Relaxed structures: Hf2SnSiO8

One point defect at a time was put into Hf2SnSiO8: Hf vacancy (8-fold site); Sn-on-Hf antisite (8-fold site). The perfect cell has 24 atoms. Its lattice was held, and the atoms relaxed.

A neutral Hf vacancy (8-fold site) in Hf2SnSiO8 (I-4m2), 24-atom cell, relaxed in PBE (VASP):
{"group": "P-4m2", "cell": {"a": 6.747, "c": 6.417}, "sites": [["Hf", "1a", 0, 0, 0], ["Hf", "2g", 0, 0.5, 0.2347], ["O", "4j", 0, 0.1919, 0.2775], ["O", "4j", 0, 0.3115, 0.9292], ["O", "4k", 0.1241, 0.5, 0.5611], ["O", "4k", 0.2871, 0.5, 0.1945], ["Si", "2g", 0, 0.5, 0.7848], ["Sn", "1b", 0.5, 0.5, 0], ["Sn", "1d", 0, 0, 0.5]]}
